Relaxed structures: SrMgAg2Zn2

In SrMgAg2Zn2, every Ag atom was replaced by Cu, Cd or In. Each began in the structure of SrMgAg2Zn2, and the atoms and the lattice relaxed within its symmetry.

SrMgAg2Zn2 (P-3m1), relaxed in optB88-vdW (VASP):
{"group": "P-3m1", "cell": {"a": 4.571, "c": 7.237}, "sites": [["Ag", "2d", "1/3", "2/3", 0.3098], ["Mg", "1b", 0, 0, 0.5], ["Sr", "1a", 0, 0, 0], ["Zn", "2d", "1/3", "2/3", 0.7009]]}

SrMgAg2Zn2 (P-3m1), relaxed in r2SCAN+rVV10 (our DFT code):
{"group": "P-3m1", "cell": {"a": 4.522, "c": 7.222}, "sites": [["Ag", "2d", "1/3", "2/3", 0.3141], ["Mg", "1b", 0, 0, 0.5], ["Sr", "1a", 0, 0, 0], ["Zn", "2d", "1/3", "2/3", 0.693]]}

SrMgAg2Zn2 (P-3m1), relaxed in OFR2 (VASP):
{"group": "P-3m1", "cell": {"a": 4.501, "c": 7.187}, "sites": [["Ag", "2d", "1/3", "2/3", 0.3143], ["Mg", "1b", 0, 0, 0.5], ["Sr", "1a", 0, 0, 0], ["Zn", "2d", "1/3", "2/3", 0.6942]]}

SrMgAg2Zn2 (P-3m1), relaxed in HSE03 (our DFT code):
{"group": "P-3m1", "cell": {"a": 4.582, "c": 7.435}, "sites": [["Ag", "2d", "1/3", "2/3", 0.314], ["Mg", "1b", 0, 0, 0.5], ["Sr", "1a", 0, 0, 0], ["Zn", "2d", "1/3", "2/3", 0.6934]]}

SrMgAg2Zn2 (P-3m1), relaxed in HSE06 (our DFT code):
{"group": "P-3m1", "cell": {"a": 4.579, "c": 7.435}, "sites": [["Ag", "2d", "1/3", "2/3", 0.3143], ["Mg", "1b", 0, 0, 0.5], ["Sr", "1a", 0, 0, 0], ["Zn", "2d", "1/3", "2/3", 0.6931]]}

SrMgAg2Zn2 (P-3m1), relaxed in AM05 (SIESTA):
{"group": "P-3m1", "cell": {"a": 4.531, "c": 7.139}, "sites": [["Ag", "2d", "1/3", "2/3", 0.3146], ["Mg", "1b", 0, 0, 0.5], ["Sr", "1a", 0, 0, 0], ["Zn", "2d", "1/3", "2/3", 0.6972]]}

SrMgCu2Zn2 (P-3m1), relaxed in PBEsol (our DFT code):
{"group": "P-3m1", "cell": {"a": 4.305, "c": 7.058}, "sites": [["Cu", "2d", "1/3", "2/3", 0.3223], ["Mg", "1b", 0, 0, 0.5], ["Sr", "1a", 0, 0, 0], ["Zn", "2d", "1/3", "2/3", 0.6858]]}

SrMgCu2Zn2 (P-3m1), relaxed in optB88-vdW (VASP):
{"group": "P-3m1", "cell": {"a": 4.359, "c": 7.126}, "sites": [["Cu", "2d", "1/3", "2/3", 0.3183], ["Mg", "1b", 0, 0, 0.5], ["Sr", "1a", 0, 0, 0], ["Zn", "2d", "1/3", "2/3", 0.6899]]}

SrMgCu2Zn2 (P-3m1), relaxed in r2SCAN+rVV10 (our DFT code):
{"group": "P-3m1", "cell": {"a": 4.307, "c": 7.124}, "sites": [["Cu", "2d", "1/3", "2/3", 0.3255], ["Mg", "1b", 0, 0, 0.5], ["Sr", "1a", 0, 0, 0], ["Zn", "2d", "1/3", "2/3", 0.6834]]}

SrMgCu2Zn2 (P-3m1), relaxed in HSE03 (our DFT code):
{"group": "P-3m1", "cell": {"a": 4.379, "c": 7.32}, "sites": [["Cu", "2d", "1/3", "2/3", 0.3241], ["Mg", "1b", 0, 0, 0.5], ["Sr", "1a", 0, 0, 0], ["Zn", "2d", "1/3", "2/3", 0.6849]]}

SrMgCu2Zn2 (P-3m1), relaxed in HSE06 (our DFT code):
{"group": "P-3m1", "cell": {"a": 4.376, "c": 7.327}, "sites": [["Cu", "2d", "1/3", "2/3", 0.3247], ["Mg", "1b", 0, 0, 0.5], ["Sr", "1a", 0, 0, 0], ["Zn", "2d", "1/3", "2/3", 0.6845]]}

SrMgCu2Zn2 (P-3m1), relaxed in AM05 (SIESTA):
{"group": "P-3m1", "cell": {"a": 4.313, "c": 7.087}, "sites": [["Cu", "2d", "1/3", "2/3", 0.3283], ["Mg", "1b", 0, 0, 0.5], ["Sr", "1a", 0, 0, 0], ["Zn", "2d", "1/3", "2/3", 0.6881]]}

SrMgCd2Zn2 (P-3m1), relaxed in PBEsol (our DFT code):
{"group": "P-3m1", "cell": {"a": 4.599, "c": 7.401}, "sites": [["Cd", "2d", "1/3", "2/3", 0.3062], ["Mg", "1b", 0, 0, 0.5], ["Sr", "1a", 0, 0, 0], ["Zn", "2d", "1/3", "2/3", 0.7012]]}

SrMgCd2Zn2 (P-3m1), relaxed in optB88-vdW (VASP):
{"group": "P-3m1", "cell": {"a": 4.678, "c": 7.431}, "sites": [["Cd", "2d", "1/3", "2/3", 0.3022], ["Mg", "1b", 0, 0, 0.5], ["Sr", "1a", 0, 0, 0], ["Zn", "2d", "1/3", "2/3", 0.7105]]}

SrMgCd2Zn2 (P-3m1), relaxed in r2SCAN+rVV10 (our DFT code):
{"group": "P-3m1", "cell": {"a": 4.602, "c": 7.487}, "sites": [["Cd", "2d", "1/3", "2/3", 0.3087], ["Mg", "1b", 0, 0, 0.5], ["Sr", "1a", 0, 0, 0], ["Zn", "2d", "1/3", "2/3", 0.6979]]}

SrMgCd2Zn2 (P-3m1), relaxed in OFR2 (VASP):
{"group": "P-3m1", "cell": {"a": 4.583, "c": 7.417}, "sites": [["Cd", "2d", "1/3", "2/3", 0.3086], ["Mg", "1b", 0, 0, 0.5], ["Sr", "1a", 0, 0, 0], ["Zn", "2d", "1/3", "2/3", 0.702]]}

SrMgCd2Zn2 (P-3m1), relaxed in HSE03 (our DFT code):
{"group": "P-3m1", "cell": {"a": 4.693, "c": 7.551}, "sites": [["Cd", "2d", "1/3", "2/3", 0.3035], ["Mg", "1b", 0, 0, 0.5], ["Sr", "1a", 0, 0, 0], ["Zn", "2d", "1/3", "2/3", 0.7051]]}

SrMgCd2Zn2 (P-3m1), relaxed in HSE06 (our DFT code):
{"group": "P-3m1", "cell": {"a": 4.687, "c": 7.556}, "sites": [["Cd", "2d", "1/3", "2/3", 0.304], ["Mg", "1b", 0, 0, 0.5], ["Sr", "1a", 0, 0, 0], ["Zn", "2d", "1/3", "2/3", 0.7044]]}

SrMgCd2Zn2 (P-3m1), relaxed in AM05 (SIESTA):
{"group": "P-3m1", "cell": {"a": 4.598, "c": 7.343}, "sites": [["Cd", "2d", "1/3", "2/3", 0.3059], ["Mg", "1b", 0, 0, 0.5], ["Sr", "1a", 0, 0, 0], ["Zn", "2d", "1/3", "2/3", 0.7021]]}

SrMgIn2Zn2 (P-3m1), relaxed in optB88-vdW (VASP):
{"group": "P-3m1", "cell": {"a": 4.691, "c": 7.555}, "sites": [["In", "2d", "1/3", "2/3", 0.2863], ["Mg", "1b", 0, 0, 0.5], ["Sr", "1a", 0, 0, 0], ["Zn", "2d", "1/3", "2/3", 0.7113]]}

SrMgIn2Zn2 (P-3m1), relaxed in r2SCAN+rVV10 (our DFT code):
{"group": "P-3m1", "cell": {"a": 4.611, "c": 7.594}, "sites": [["In", "2d", "1/3", "2/3", 0.2885], ["Mg", "1b", 0, 0, 0.5], ["Sr", "1a", 0, 0, 0], ["Zn", "2d", "1/3", "2/3", 0.7024]]}

SrMgIn2Zn2 (P-3m1), relaxed in HSE03 (our DFT code):
{"group": "P-3m1", "cell": {"a": 4.681, "c": 7.701}, "sites": [["In", "2d", "1/3", "2/3", 0.2875], ["Mg", "1b", 0, 0, 0.5], ["Sr", "1a", 0, 0, 0], ["Zn", "2d", "1/3", "2/3", 0.707]]}

SrMgIn2Zn2 (P-3m1), relaxed in AM05 (SIESTA):
{"group": "P-3m1", "cell": {"a": 4.655, "c": 7.405}, "sites": [["In", "2d", "1/3", "2/3", 0.2846], ["Mg", "1b", 0, 0, 0.5], ["Sr", "1a", 0, 0, 0], ["Zn", "2d", "1/3", "2/3", 0.6995]]}

SrMgIn2Zn2 (P-3m1), held on the lattice of SrMgAg2Zn2, relaxed in r2SCAN (our DFT code):
{"group": "P-3m1", "cell": {"a": 4.539, "c": 7.287}, "sites": [["In", "2d", "1/3", "2/3", 0.2861], ["Mg", "1b", 0, 0, 0.5], ["Sr", "1a", 0, 0, 0], ["Zn", "2d", "1/3", "2/3", 0.707]]}

SrMgIn2Zn2 (P-3m1), held on the lattice of SrMgAg2Zn2, relaxed in PBEsol (our DFT code):
{"group": "P-3m1", "cell": {"a": 4.511, "c": 7.175}, "sites": [["In", "2d", "1/3", "2/3", 0.2836], ["Mg", "1b", 0, 0, 0.5], ["Sr", "1a", 0, 0, 0], ["Zn", "2d", "1/3", "2/3", 0.7103]]}

SrMgIn2Zn2 (P-3m1), held on the lattice of SrMgAg2Zn2, relaxed in optB88-vdW (VASP):
{"group": "P-3m1", "cell": {"a": 4.571, "c": 7.237}, "sites": [["In", "2d", "1/3", "2/3", 0.2831], ["Mg", "1b", 0, 0, 0.5], ["Sr", "1a", 0, 0, 0], ["Zn", "2d", "1/3", "2/3", 0.7136]]}

SrMgIn2Zn2 (P-3m1), held on the lattice of SrMgAg2Zn2, relaxed in r2SCAN+rVV10 (our DFT code):
{"group": "P-3m1", "cell": {"a": 4.522, "c": 7.222}, "sites": [["In", "2d", "1/3", "2/3", 0.2854], ["Mg", "1b", 0, 0, 0.5], ["Sr", "1a", 0, 0, 0], ["Zn", "2d", "1/3", "2/3", 0.7077]]}

SrMgIn2Zn2 (P-3m1), held on the lattice of SrMgAg2Zn2, relaxed in HSE03 (our DFT code):
{"group": "P-3m1", "cell": {"a": 4.582, "c": 7.435}, "sites": [["In", "2d", "1/3", "2/3", 0.2853], ["Mg", "1b", 0, 0, 0.5], ["Sr", "1a", 0, 0, 0], ["Zn", "2d", "1/3", "2/3", 0.709]]}

SrMgIn2Zn2 (P-3m1), held on the lattice of SrMgAg2Zn2, relaxed in HSE06 (our DFT code):
{"group": "P-3m1", "cell": {"a": 4.579, "c": 7.436}, "sites": [["In", "2d", "1/3", "2/3", 0.2855], ["Mg", "1b", 0, 0, 0.5], ["Sr", "1a", 0, 0, 0], ["Zn", "2d", "1/3", "2/3", 0.7088]]}

SrMgIn2Zn2 (P-3m1), held on the lattice of SrMgAg2Zn2, relaxed in AM05 (SIESTA):
{"group": "P-3m1", "cell": {"a": 4.531, "c": 7.144}, "sites": [["In", "2d", "1/3", "2/3", 0.2792], ["Mg", "1b", 0, 0, 0.5], ["Sr", "1a", 0, 0, 0], ["Zn", "2d", "1/3", "2/3", 0.7014]]}
